Relaxed structures from a DFT study of Si on O's site in TeO2 (P41212)

They can include metastable forms and reference structures, such as a clean host or a free molecule. Learned potentials proposed many of the starting structures, and made any amorphous part.

A periodic cell (O31SiTe16, charge -2), relaxed in r2SCAN:
48
Lattice="-9.6885 0 0 0 -9.6885 0 -4.8443 -4.8443 7.7035" pbc="T T T"
Te -4.749 -9.623 0.057
O -7.87 -1.263 0.432
O -3.012 -6.023 0.501
O -7.649 -5.835 0.457
O -3.034 -1.177 0.487
O -8.982 -3.599 1.349
O -4.077 -3.535 1.337
O -4.183 -8.509 1.443
Si -9.43 -8.095 1.652
Te -7.369 -2.362 1.88
Te -2.55 -2.297 1.927
Te -2.515 -7.071 2.002
Te -7.194 -7.013 1.954
O -6.138 -10.4 2.433
O -6.019 -5.182 2.394
O -11.033 -10.371 2.47
O -10.931 -5.472 2.514
O -8.566 -11.449 3.205
O -3.735 -11.45 3.306
O -3.67 -6.387 3.383
O -8.289 -6.383 3.47
Te -9.68 -9.696 3.64
Te -5.008 -9.863 3.841
Te -9.778 -4.906 3.911
Te -4.965 -4.853 3.903
O -6.679 -8.62 4.337
O -11.389 -8.399 4.268
O -11.349 -3.629 4.44
O -6.737 -3.644 4.353
O -5.639 -6.175 5.074
O -5.534 -10.978 5.264
O -10.302 -6.094 5.283
O -10.44 -11.025 5.743
Te -11.924 -7.381 5.74
Te -7.233 -12.245 5.795
Te -7.128 -7.465 5.762
Te -11.885 -12.195 5.893
O -13.403 -4.451 6.12
O -13.225 -9.032 6.192
O -8.403 -9.04 6.297
O -8.595 -4.104 6.287
O -6.112 -12.951 7.106
O -5.947 -8.095 7.104
O -10.826 -8.007 7.146
O -11.102 -13.083 7.402
Te -14.261 -9.626 7.647
Te -4.771 -4.997 7.567
Te -9.533 -9.586 7.689

A periodic cell (O31SiTe16), relaxed in r2SCAN:
48
Lattice="-9.6885 0 0 0 -9.6885 0 -4.8443 -4.8443 7.7035" pbc="T T T"
Te -4.738 -4.568 0.204
O -3.112 -5.814 0.574
O -2.984 -0.865 0.635
O -8.819 -7.237 0.668
O -7.881 -0.91 1.168
O -4.228 -8.223 1.312
O -8.901 -3.585 1.318
O -4.086 -3.311 1.418
Te -2.602 -7.087 1.885
Te -2.382 -2.065 1.933
Te -7.176 -2.395 2.116
Te -7.672 -7.863 2.28
O -5.893 -5.262 2.287
O -5.878 -10.501 2.524
O -10.908 -5.55 2.473
O -10.708 -10.352 2.598
O -3.644 -6.623 3.362
O -3.461 -11.256 3.455
O -8.278 -11.612 3.591
O -8.509 -6.711 3.663
Te -4.918 -4.951 3.822
Te -4.833 -9.833 3.933
Te -9.828 -4.969 3.889
Te -9.624 -9.788 4.037
O -6.752 -8.566 4.327
O -11.321 -3.526 4.258
O -6.52 -3.625 4.367
O -11.234 -8.673 4.53
O -5.635 -6.121 5.158
O -5.514 -10.858 5.33
O -9.978 -11.09 5.42
O -10.465 -5.964 5.363
Te -7.279 -12.165 5.639
Te -11.772 -12.035 5.682
Te -7.325 -7.369 5.669
Te -11.993 -7.4 5.792
O -3.809 -13.105 5.877
O -8.492 -4.066 6.192
O -13.266 -9.075 6.299
O -8.642 -8.812 6.314
O -6.158 -8.234 7.032
O -11.02 -12.997 7.136
O -6.172 -12.774 7.14
Si -4.591 -13.119 7.276
O -11.04 -7.757 7.373
Te -14.234 -5.907 7.593
Te -9.555 -14.307 7.681
Te -4.834 -9.485 7.651

A periodic cell (O31SiTe16, charge +2), relaxed in r2SCAN:
48
Lattice="-9.6885 0 0 0 -9.6885 0 -4.8443 -4.8443 7.7035" pbc="T T T"
Te -9.455 -9.507 0.056
O -3.084 -6.115 0.385
O -8.133 -6.262 0.452
O -3.1 -1.152 0.529
O -7.904 -1.145 0.554
O -4.345 -8.539 1.322
O -9.058 -3.636 1.424
O -4.116 -3.599 1.37
Si -8.479 -7.442 1.502
Te -5.907 -6.934 1.617
Te -2.601 -7.148 1.893
Te -2.549 -2.31 1.932
Te -7.443 -2.298 1.992
O -10.973 -10.334 2.449
O -6.105 -10.482 2.512
O -1.824 -5.492 2.674
O -9.358 -7.057 2.775
O -4.187 -6.751 2.947
O -6.472 -5.576 3.005
O -3.66 -11.565 3.389
O -8.579 -11.463 3.385
Te -9.968 -5.155 3.748
Te -4.959 -9.9 3.885
Te -9.861 -9.838 3.882
Te -5.034 -4.846 4.061
O -6.434 -8.45 4.286
O -11.5 -8.545 4.386
O -11.236 -3.659 4.353
O -6.459 -3.599 4.555
O -10.361 -10.924 5.338
O -10.324 -6.177 5.269
O -5.513 -10.87 5.399
O -5.328 -6.101 5.431
Te -11.94 -12.274 5.728
Te -7.009 -7.329 5.67
Te -12.008 -7.427 5.807
Te -7.135 -12.19 5.956
O -8.34 -8.875 6.16
O -13.336 -4.191 6.172
O -13.246 -8.996 6.327
O -8.362 -4.178 6.3
O -10.903 -12.968 7.143
O -10.853 -7.909 7.225
O -6.015 -7.901 7.186
O -5.987 -12.706 7.365
Te -4.809 -9.467 7.646
Te -9.483 -9.424 7.554
Te -9.535 -4.909 7.572

A periodic cell (O31SiTe16, charge +4), relaxed in r2SCAN:
48
Lattice="-9.6885 0 0 0 -9.6885 0 -4.8443 -4.8443 7.7035" pbc="T T T"
O -3.174 -5.871 0.509
O -3.031 -1.152 0.602
Te -9.851 -0.732 0.595
O -8.552 -6.998 0.682
O -7.962 -0.885 0.975
O -8.942 -3.462 1.294
O -4.202 -8.348 1.4
O -4.291 -3.547 1.431
Te -2.643 -7.048 1.902
Te -2.723 -2.48 1.887
Te -7.234 -2.326 2.084
Te -7.196 -7.347 2.322
O -5.943 -10.451 2.447
O -10.581 -10.305 2.428
O -11.011 -5.455 2.415
O -6.241 -5.663 2.558
O -3.587 -11.474 3.428
O -8.602 -6.824 3.422
O -3.732 -6.608 3.387
O -8.303 -11.499 3.537
Te -4.805 -9.905 3.847
Te -9.87 -4.972 3.817
Te -9.578 -9.689 4.02
Te -4.987 -5.01 3.962
O -6.582 -8.3 4.22
O -11.346 -3.627 4.295
O -11.263 -8.603 4.397
O -6.523 -3.628 4.356
O -10.105 -10.937 5.289
O -5.548 -10.832 5.283
O -10.399 -6.063 5.265
O -5.519 -6.058 5.417
Te -7.229 -12.156 5.676
Te -11.824 -12.138 5.683
Te -11.897 -7.411 5.744
Te -7.198 -7.295 5.736
O -13.387 -13.422 6.162
O -8.521 -8.926 6.197
O -13.185 -9.073 6.29
O -8.329 -4.118 6.28
O -10.803 -12.787 7.136
O -6.125 -8.126 7.071
O -6.068 -12.582 7.199
O -10.844 -7.864 7.234
Si -14.194 -12.923 7.471
Te -9.606 -9.533 7.639
Te -14.454 -9.427 7.624
Te -9.542 -14.296 7.653

A periodic cell (O31SiTe16, charge -1, atomic moments summing to 0.7 μB), relaxed in r2SCAN:
48
Lattice="-9.6885 0 0 0 -9.6885 0 -4.8443 -4.8443 7.7035" pbc="T T T"
Te -4.744 -4.563 0.196
O -3.108 -5.801 0.57
O -2.966 -0.883 0.622
O -8.835 -7.286 0.699
O -7.852 -0.931 1.159
O -4.202 -8.226 1.288
O -8.934 -3.613 1.343
O -4.08 -3.314 1.414
Te -2.599 -7.088 1.875
Te -2.356 -2.075 1.924
Te -7.143 -2.425 2.126
Te -7.632 -7.892 2.293
O -5.895 -5.261 2.292
O -5.846 -10.491 2.516
O -10.912 -5.569 2.502
O -10.677 -10.349 2.588
O -3.651 -6.622 3.349
O -3.423 -11.236 3.45
O -8.239 -11.582 3.609
O -8.498 -6.716 3.657
Te -4.919 -4.937 3.823
Te -4.801 -9.797 3.925
Te -9.812 -4.97 3.898
Te -9.618 -9.767 4.042
O -6.747 -8.527 4.324
O -11.316 -3.523 4.267
O -6.522 -3.621 4.358
O -11.24 -8.667 4.523
O -5.636 -6.102 5.159
O -5.546 -10.845 5.299
O -9.993 -11.076 5.414
O -10.47 -5.969 5.364
Te -7.277 -12.128 5.619
Te -11.781 -12.034 5.684
Te -7.344 -7.336 5.664
Te -12.027 -7.408 5.804
O -3.813 -13.119 5.887
O -8.516 -4.078 6.18
O -13.296 -9.067 6.327
O -8.662 -8.803 6.302
O -6.192 -8.216 7.007
O -11.031 -12.996 7.141
O -6.174 -12.784 7.129
Si -4.599 -13.138 7.287
O -11.05 -7.767 7.38
Te -14.229 -5.934 7.623
Te -9.563 -14.327 7.672
Te -4.894 -9.501 7.672

A periodic cell (O31SiTe16, charge +1, atomic moments summing to 0.7 μB), relaxed in r2SCAN:
48
Lattice="-9.6885 0 0 0 -9.6885 0 -4.8443 -4.8443 7.7035" pbc="T T T"
Te -4.736 -4.548 0.08
O -3.15 -5.849 0.518
O -3.048 -0.94 0.591
O -8.853 -7.385 0.787
O -8.934 -3.595 1.331
O -7.994 -0.842 1.318
O -4.24 -8.279 1.367
O -4.126 -3.383 1.4
Te -2.626 -7.056 1.88
Te -2.427 -2.12 1.906
Te -7.433 -7.581 2.193
Te -7.19 -2.351 2.167
O -5.873 -10.52 2.541
O -10.978 -5.479 2.453
O -6.051 -5.433 2.455
O -10.759 -10.387 2.553
O -3.486 -11.346 3.445
O -3.678 -6.613 3.36
O -8.559 -6.805 3.52
O -8.293 -11.643 3.65
Te -4.942 -4.953 3.85
Te -4.792 -9.86 3.933
Te -9.854 -4.94 3.853
Te -9.665 -9.789 3.967
O -6.61 -8.451 4.274
O -11.277 -3.511 4.28
O -6.504 -3.606 4.384
O -11.235 -8.693 4.514
O -5.519 -10.835 5.341
O -5.565 -6.067 5.297
O -10.446 -5.986 5.306
O -9.96 -10.999 5.397
Te -7.267 -12.159 5.674
Te -11.765 -12.006 5.677
Te -7.257 -7.362 5.664
Te -11.981 -7.388 5.762
O -3.758 -13.09 5.915
O -8.614 -8.83 6.216
O -8.485 -4.063 6.205
O -13.264 -9.058 6.31
O -6.196 -8.248 7.059
O -10.974 -12.863 7.172
O -6.144 -12.782 7.153
Si -14.268 -13.179 7.291
O -10.985 -7.748 7.321
Te -14.2 -5.948 7.582
Te -9.556 -14.306 7.678
Te -4.831 -9.486 7.654

A periodic cell (O31SiTe16, charge +3, atomic moments summing to 0.7 μB), relaxed in r2SCAN:
48
Lattice="-9.6885 0 0 0 -9.6885 0 -4.8443 -4.8443 7.7035" pbc="T T T"
O -3.173 -5.871 0.551
O -3.021 -1.127 0.603
Te -9.837 -0.755 0.591
O -8.672 -7 0.674
O -7.934 -0.97 0.881
O -8.931 -3.5 1.311
O -4.186 -8.354 1.408
O -4.278 -3.515 1.439
Te -2.618 -7.062 1.922
Te -2.715 -2.45 1.893
Te -7.219 -2.353 2.076
Te -7.375 -7.513 2.232
O -5.938 -10.461 2.436
O -10.547 -10.256 2.427
O -10.97 -5.474 2.418
O -6.152 -5.624 2.6
O -3.568 -11.423 3.426
O -3.653 -6.623 3.431
O -8.302 -11.464 3.501
O -8.601 -6.754 3.468
Te -9.815 -4.994 3.812
Te -4.837 -9.87 3.853
Te -4.98 -5.019 3.93
Te -9.543 -9.66 4.031
O -6.592 -8.356 4.246
O -11.345 -3.621 4.289
O -11.251 -8.576 4.407
O -6.549 -3.603 4.356
O -10.111 -10.94 5.263
O -5.545 -10.842 5.281
O -10.386 -6.04 5.286
O -5.517 -6.074 5.429
Te -11.82 -12.134 5.666
Te -7.251 -12.143 5.661
Te -11.889 -7.384 5.748
Te -7.167 -7.28 5.703
O -13.368 -13.42 6.175
O -8.532 -8.937 6.242
O -13.218 -9.042 6.277
O -8.348 -4.104 6.272
O -10.809 -12.784 7.137
O -6.136 -8.117 7.094
O -6.106 -12.614 7.173
O -10.866 -7.873 7.252
Si -14.237 -12.952 7.441
Te -14.471 -9.423 7.62
Te -9.544 -14.286 7.657
Te -9.611 -9.539 7.677

A periodic cell (O31SiTe16, charge -2), relaxed in r2SCAN:
48
Lattice="-9.6885 0 0 0 -9.6885 0 -4.8443 -4.8443 7.7035" pbc="T T T"
O -8.57 -7.401 0.232
Te -9.47 -4.78 0.192
Te -4.773 -4.566 0.202
O -3.246 -5.875 0.486
O -3.044 -0.917 0.624
O -4.165 -8.277 1.276
O -8.021 -0.844 1.295
O -4.094 -3.319 1.422
O -8.81 -3.497 1.469
Te -2.606 -7.05 1.835
Te -2.411 -2.076 1.957
O -5.819 -5.279 2.138
Te -7.151 -2.331 2.14
Te -8.333 -7.23 2.338
O -5.881 -10.406 2.548
O -10.696 -10.274 2.528
O -1.616 -5.318 2.502
O -3.733 -6.743 3.285
O -3.441 -11.236 3.449
O -8.192 -11.613 3.672
Te -4.845 -4.963 3.707
Te -9.932 -5.074 3.833
Te -4.942 -9.753 4.03
Te -9.652 -9.624 3.962
O -6.507 -3.69 4.244
O -11.063 -3.307 4.157
O -11.211 -8.524 4.451
O -8.477 -6.828 4.531
O -6.611 -8.693 4.556
O -5.523 -6.083 5.071
O -5.469 -11.026 5.304
O -10.873 -5.791 5.311
O -10.067 -10.851 5.408
Te -7.229 -12.241 5.569
Te -11.728 -12.003 5.621
O -3.638 -3.703 5.637
Te -12.133 -7.376 5.794
Te -7.208 -7.422 5.833
O -8.453 -4.203 6.13
O -13.212 -9.161 6.411
O -8.616 -8.717 6.381
Si -4.47 -13.297 7.007
O -6.062 -12.995 6.963
O -10.827 -12.875 7.038
O -11.096 -7.63 7.336
O -6.104 -8.643 7.418
Te -9.547 -14.312 7.634
Te -14.248 -6.01 7.615

A periodic cell (O31SiTe16, charge +4), relaxed in HSE06:
48
Lattice="-9.6885 0 0 0 -9.6885 0 -4.8443 -4.8443 7.7035" pbc="T T T"
O -3.189 -5.874 0.517
O -3.041 -1.148 0.602
Te -9.852 -0.725 0.606
O -8.544 -7.009 0.697
O -7.972 -0.905 0.958
O -8.94 -3.457 1.286
O -4.193 -8.347 1.396
O -4.277 -3.55 1.428
Te -2.659 -7.035 1.905
Te -2.735 -2.46 1.878
Te -7.249 -2.319 2.082
Te -7.216 -7.344 2.339
O -5.949 -10.464 2.443
O -10.569 -10.289 2.418
O -11.016 -5.463 2.423
O -6.242 -5.682 2.565
O -3.584 -11.457 3.418
O -8.604 -6.816 3.43
O -3.739 -6.596 3.38
O -8.304 -11.492 3.525
Te -4.82 -9.923 3.837
Te -9.89 -4.98 3.82
Te -9.584 -9.704 4.011
Te -5.004 -5.03 3.956
O -6.591 -8.291 4.221
O -11.343 -3.63 4.307
O -11.243 -8.602 4.395
O -6.515 -3.634 4.367
O -10.106 -10.93 5.284
O -5.555 -10.835 5.274
O -10.41 -6.061 5.263
O -5.532 -6.065 5.41
Te -7.21 -12.174 5.684
Te -11.809 -12.144 5.686
Te -11.878 -7.426 5.737
Te -7.186 -7.312 5.737
O -13.376 -13.411 6.178
O -8.518 -8.921 6.204
O -13.188 -9.057 6.285
O -8.324 -4.108 6.292
O -10.799 -12.789 7.132
O -6.121 -8.129 7.078
O -6.059 -12.581 7.204
O -10.844 -7.882 7.223
Si -14.186 -12.919 7.478
Te -9.592 -9.522 7.638
Te -14.44 -9.405 7.619
Te -9.534 -14.279 7.652

A periodic cell (O31SiTe16, charge +3, net moment 1 μB), relaxed in HSE06:
48
Lattice="-9.6885 0 0 0 -9.6885 0 -4.8443 -4.8443 7.7035" pbc="T T T"
O -3.186 -5.869 0.563
O -3.028 -1.118 0.605
Te -9.839 -0.752 0.616
O -8.676 -7.018 0.679
O -7.947 -0.987 0.878
O -8.929 -3.497 1.304
O -4.181 -8.348 1.397
O -4.263 -3.515 1.441
Te -2.636 -7.048 1.927
Te -2.729 -2.426 1.887
Te -7.232 -2.346 2.08
Te -7.404 -7.514 2.227
O -5.944 -10.473 2.437
O -10.534 -10.229 2.426
O -10.971 -5.486 2.423
O -6.145 -5.617 2.603
O -3.568 -11.404 3.418
O -3.656 -6.612 3.43
O -8.304 -11.462 3.493
O -8.602 -6.748 3.461
Te -4.856 -9.882 3.846
Te -9.829 -5.009 3.811
Te -4.992 -5.035 3.931
Te -9.547 -9.674 4.034
O -6.591 -8.353 4.242
O -11.338 -3.626 4.297
O -11.225 -8.577 4.412
O -6.538 -3.6 4.363
O -10.113 -10.935 5.263
O -5.555 -10.838 5.277
O -10.392 -6.043 5.28
O -5.533 -6.079 5.428
Te -7.237 -12.157 5.667
Te -11.807 -12.145 5.664
Te -11.864 -7.398 5.746
Te -7.144 -7.298 5.698
O -13.365 -13.417 6.179
O -8.533 -8.937 6.25
O -13.213 -9.028 6.276
O -8.352 -4.092 6.275
O -10.816 -12.795 7.131
O -6.128 -8.121 7.096
O -6.104 -12.623 7.173
O -10.862 -7.886 7.246
Si -14.238 -12.959 7.436
Te -14.454 -9.401 7.614
Te -9.537 -14.269 7.654
Te -9.595 -9.527 7.682

A periodic cell (O31SiTe16, charge +2), relaxed in HSE06:
48
Lattice="-9.6885 0 0 0 -9.6885 0 -4.8443 -4.8443 7.7035" pbc="T T T"
Te -9.432 -9.484 0.065
O -3.099 -6.12 0.387
O -8.106 -6.253 0.455
O -3.115 -1.155 0.535
O -7.915 -1.127 0.571
O -4.363 -8.53 1.322
O -9.04 -3.629 1.407
O -4.107 -3.601 1.357
Si -8.472 -7.423 1.495
Te -5.909 -6.928 1.625
Te -2.626 -7.136 1.887
Te -2.564 -2.299 1.934
Te -7.457 -2.283 1.993
O -6.12 -10.485 2.522
O -10.986 -10.352 2.462
O -1.822 -5.502 2.665
O -9.336 -7.048 2.769
O -4.203 -6.749 2.928
O -6.47 -5.569 3.001
O -3.678 -11.561 3.376
O -8.587 -11.447 3.377
Te -9.98 -5.173 3.743
Te -9.881 -9.854 3.881
Te -4.973 -9.913 3.882
Te -5.049 -4.861 4.077
O -6.423 -8.45 4.301
O -11.489 -8.546 4.391
O -11.236 -3.674 4.357
O -6.454 -3.607 4.559
O -10.375 -10.927 5.333
O -10.334 -6.18 5.258
O -5.525 -10.875 5.386
O -5.338 -6.1 5.439
Te -11.927 -12.294 5.729
Te -6.995 -7.342 5.676
Te -11.988 -7.442 5.806
Te -7.119 -12.203 5.96
O -8.338 -8.867 6.167
O -13.334 -4.181 6.186
O -13.236 -8.993 6.322
O -8.36 -4.166 6.311
O -10.908 -12.968 7.145
O -10.843 -7.919 7.218
O -6.005 -7.922 7.177
O -5.981 -12.713 7.362
Te -9.47 -9.409 7.548
Te -14.469 -9.46 7.643
Te -9.523 -4.891 7.58

A periodic cell (O31SiTe16, charge +1, net moment 1 μB), relaxed in HSE06:
48
Lattice="-9.6885 0 0 0 -9.6885 0 -4.8443 -4.8443 7.7035" pbc="T T T"
Te -4.72 -4.531 0.082
O -3.163 -5.843 0.525
O -3.058 -0.932 0.605
O -8.856 -7.399 0.779
O -8.929 -3.591 1.325
O -8.012 -0.831 1.316
O -4.236 -8.268 1.353
O -4.113 -3.378 1.399
Te -2.642 -7.041 1.879
Te -2.436 -2.1 1.913
Te -7.454 -7.557 2.175
Te -7.219 -2.322 2.169
O -5.885 -10.526 2.545
O -10.976 -5.492 2.453
O -6.05 -5.445 2.468
O -10.761 -10.398 2.576
O -3.49 -11.328 3.441
O -3.676 -6.602 3.359
O -8.561 -6.798 3.499
O -8.295 -11.645 3.653
Te -9.869 -4.961 3.85
Te -4.812 -9.874 3.928
Te -4.957 -4.973 3.86
Te -9.665 -9.802 3.973
O -6.606 -8.436 4.275
O -11.267 -3.519 4.283
O -6.499 -3.606 4.386
O -11.216 -8.688 4.517
O -5.531 -10.829 5.341
O -5.566 -6.075 5.303
O -10.459 -5.993 5.296
O -9.964 -10.992 5.397
Te -7.252 -12.182 5.681
Te -11.754 -12.023 5.671
Te -7.228 -7.379 5.677
Te -11.962 -7.407 5.757
O -3.761 -13.085 5.91
O -8.604 -8.816 6.232
O -8.489 -4.058 6.21
O -13.259 -9.055 6.307
O -6.187 -8.248 7.072
O -10.977 -12.878 7.156
O -6.139 -12.802 7.151
Si -14.261 -13.193 7.28
O -10.982 -7.76 7.31
Te -14.195 -5.946 7.582
Te -9.547 -14.294 7.678
Te -14.498 -9.46 7.651

A periodic cell (O31SiTe16), relaxed in HSE06:
48
Lattice="-9.6885 0 0 0 -9.6885 0 -4.8443 -4.8443 7.7035" pbc="T T T"
Te -4.718 -4.544 0.203
O -3.123 -5.804 0.582
O -8.814 -7.234 0.652
O -2.99 -0.857 0.652
O -7.885 -0.905 1.153
O -4.227 -8.215 1.303
O -8.906 -3.569 1.308
O -4.067 -3.301 1.416
Te -2.623 -7.07 1.884
Te -2.387 -2.044 1.945
Te -7.204 -2.374 2.118
Te -7.716 -7.876 2.274
O -5.882 -5.251 2.29
O -5.886 -10.514 2.527
O -10.906 -5.566 2.474
O -10.712 -10.36 2.631
O -3.644 -6.614 3.363
O -3.463 -11.243 3.455
O -8.281 -11.609 3.588
O -8.522 -6.716 3.647
Te -4.935 -4.969 3.824
Te -4.852 -9.851 3.926
Te -9.833 -5.002 3.884
Te -9.625 -9.806 4.057
O -6.755 -8.559 4.322
O -11.303 -3.536 4.26
O -6.517 -3.623 4.368
O -11.218 -8.675 4.549
O -5.651 -6.129 5.153
O -5.528 -10.854 5.329
O -9.976 -11.084 5.428
O -10.475 -5.975 5.354
Te -7.262 -12.188 5.649
Te -11.759 -12.059 5.673
Te -7.299 -7.384 5.67
Te -11.974 -7.416 5.79
O -3.807 -13.099 5.871
O -8.49 -4.065 6.2
O -13.264 -9.069 6.298
O -8.631 -8.8 6.325
O -6.152 -8.223 7.041
O -11.015 -13.012 7.119
O -6.165 -12.789 7.138
Si -4.579 -13.12 7.266
O -11.039 -7.764 7.365
Te -4.819 -9.454 7.647
Te -14.234 -5.895 7.594
Te -9.544 -14.294 7.68

A periodic cell (O31SiTe16, charge -1, net moment 1 μB), relaxed in HSE06:
48
Lattice="-9.6885 0 0 0 -9.6885 0 -4.8443 -4.8443 7.7035" pbc="T T T"
Te -4.706 -4.554 0.197
O -8.794 -7.21 0.636
O -3.084 -5.783 0.589
O -2.942 -0.853 0.664
O -7.802 -0.938 1.146
O -4.208 -8.18 1.223
O -9.039 -3.619 1.352
O -4.044 -3.312 1.4
Te -2.624 -7.083 1.873
Te -2.338 -2.055 1.937
Te -7.128 -2.417 2.149
Te -7.688 -7.888 2.276
O -5.886 -5.253 2.284
O -5.807 -10.475 2.498
O -10.957 -5.586 2.502
O -10.696 -10.37 2.683
O -3.675 -6.644 3.345
O -3.43 -11.242 3.451
O -8.176 -11.513 3.639
O -8.57 -6.693 3.584
Te -4.936 -4.977 3.817
Te -4.78 -9.83 3.911
Te -9.829 -5.034 3.879
Te -9.62 -9.781 4.1
O -6.795 -8.497 4.301
O -6.511 -3.61 4.34
O -11.306 -3.517 4.255
O -11.256 -8.699 4.606
O -5.691 -6.123 5.13
O -5.624 -10.843 5.268
O -10.504 -6.003 5.337
O -9.969 -11.076 5.44
Te -7.254 -12.129 5.603
Te -11.778 -12.076 5.675
Te -7.321 -7.33 5.655
Te -12.024 -7.455 5.848
O -3.803 -13.117 5.876
O -8.508 -4.133 6.167
O -8.632 -8.812 6.32
O -13.275 -9.08 6.399
O -6.169 -8.139 6.985
O -11.032 -13.058 7.104
O -6.15 -12.804 7.103
Si -4.58 -13.11 7.284
O -11.028 -7.783 7.392
Te -9.539 -14.323 7.653
Te -4.93 -9.466 7.671
Te -14.223 -5.889 7.699

A periodic cell (O31SiTe16, charge -2), relaxed in HSE06:
48
Lattice="-9.6885 0 0 0 -9.6885 0 -4.8443 -4.8443 7.7035" pbc="T T T"
Te -4.739 -9.593 0.06
O -7.885 -1.268 0.432
O -3.026 -6.016 0.52
O -7.681 -5.851 0.467
O -3.042 -1.169 0.492
O -8.971 -3.602 1.348
O -4.067 -3.535 1.335
O -4.18 -8.491 1.44
Si -9.462 -8.083 1.662
Te -7.381 -2.351 1.873
Te -2.562 -2.277 1.922
Te -7.238 -7.017 1.955
Te -2.534 -7.048 2.011
O -6.137 -10.413 2.432
O -6.015 -5.197 2.39
O -11.037 -10.385 2.485
O -10.93 -5.486 2.528
O -8.564 -11.434 3.19
O -3.739 -11.446 3.295
O -3.678 -6.381 3.377
O -8.298 -6.377 3.454
Te -9.684 -9.704 3.619
Te -5.021 -9.884 3.84
Te -9.788 -4.918 3.92
Te -4.98 -4.866 3.898
O -6.669 -8.624 4.334
O -11.362 -8.393 4.27
O -11.337 -3.634 4.448
O -6.731 -3.643 4.355
O -5.65 -6.172 5.068
O -5.54 -10.98 5.259
O -10.303 -6.093 5.287
O -10.441 -11.033 5.729
Te -11.9 -7.397 5.738
Te -7.211 -12.266 5.804
Te -7.106 -7.481 5.758
Te -11.861 -12.205 5.892
O -13.41 -4.445 6.127
O -13.21 -9.024 6.2
O -8.398 -9.029 6.304
O -8.601 -4.082 6.292
O -6.111 -12.969 7.113
O -5.934 -8.103 7.09
O -10.817 -8.013 7.142
O -11.096 -13.091 7.397
Te -14.238 -9.615 7.648
Te -4.758 -4.988 7.566
Te -9.519 -9.565 7.693

A periodic cell (O31SiTe16, charge -2), relaxed in HSE06:
48
Lattice="-9.6885 0 0 0 -9.6885 0 -4.8443 -4.8443 7.7035" pbc="T T T"
Te -9.429 -4.769 0.197
Te -4.76 -4.539 0.201
O -8.596 -7.436 0.275
O -3.27 -5.861 0.489
O -3.041 -0.89 0.631
O -4.163 -8.254 1.255
O -8.041 -0.844 1.291
O -4.085 -3.301 1.406
O -8.793 -3.497 1.471
Te -2.625 -7.025 1.823
Te -2.415 -2.049 1.951
O -5.8 -5.275 2.136
Te -7.173 -2.308 2.141
Te -8.376 -7.225 2.376
O -1.619 -5.305 2.471
O -5.894 -10.4 2.555
O -10.705 -10.29 2.566
O -3.723 -6.731 3.281
O -3.447 -11.229 3.432
O -8.191 -11.611 3.671
Te -4.854 -4.974 3.704
Te -9.962 -5.07 3.803
Te -4.954 -9.766 4.027
Te -9.669 -9.648 3.991
O -6.491 -3.682 4.245
O -11.086 -3.318 4.16
O -11.204 -8.532 4.475
O -6.595 -8.696 4.558
O -8.44 -6.81 4.554
O -5.532 -6.09 5.056
O -5.47 -11.028 5.3
O -10.872 -5.817 5.263
O -10.085 -10.86 5.413
Te -7.208 -12.253 5.568
Te -11.743 -12.031 5.622
O -3.639 -3.703 5.659
Te -12.122 -7.396 5.788
Te -7.195 -7.434 5.825
O -8.455 -4.176 6.133
O -13.18 -9.156 6.42
O -8.6 -8.724 6.378
Si -4.473 -13.316 7.025
O -6.061 -13.003 6.96
O -10.848 -12.906 7.021
O -11.087 -7.613 7.314
O -6.065 -8.671 7.423
Te -9.531 -14.296 7.627
Te -14.252 -6.024 7.614

A periodic cell (O31SiTe16, charge +4), relaxed in DD-RSH-CAM:
48
Lattice="-9.6885 0 0 0 -9.6885 0 -4.8443 -4.8443 7.7035" pbc="T T T"
O -3.196 -5.853 0.548
O -3.059 -1.121 0.649
Te -9.847 -0.701 0.62
O -8.53 -7.006 0.732
O -7.989 -0.916 0.96
O -8.944 -3.423 1.257
O -4.188 -8.325 1.376
O -4.271 -3.528 1.384
Te -2.684 -7.019 1.906
Te -2.772 -2.451 1.873
Te -7.281 -2.303 2.074
O -10.539 -10.288 2.421
Te -7.258 -7.342 2.356
O -5.981 -10.484 2.459
O -11.058 -5.481 2.463
O -6.287 -5.7 2.589
O -3.786 -6.583 3.339
O -3.618 -11.453 3.39
O -8.633 -6.802 3.422
O -8.318 -11.491 3.505
Te -4.84 -9.958 3.82
Te -9.927 -4.997 3.826
Te -5.042 -5.063 3.933
Te -9.575 -9.735 4.008
O -6.617 -8.29 4.234
O -11.341 -3.655 4.344
O -11.201 -8.63 4.413
O -6.508 -3.649 4.401
O -10.11 -10.955 5.249
O -5.558 -10.855 5.244
O -10.422 -6.082 5.246
O -5.563 -6.086 5.369
Te -11.793 -12.163 5.696
Te -7.176 -12.192 5.693
Te -11.846 -7.458 5.723
Te -7.175 -7.328 5.735
O -13.328 -13.383 6.232
O -8.482 -8.931 6.231
O -13.179 -9.038 6.296
O -8.274 -4.085 6.347
O -6.089 -8.115 7.047
O -10.754 -12.79 7.101
O -6.009 -12.545 7.185
O -10.813 -7.91 7.182
Si -14.16 -12.89 7.497
Te -9.57 -9.511 7.628
Te -14.43 -9.36 7.605
Te -9.509 -14.252 7.655
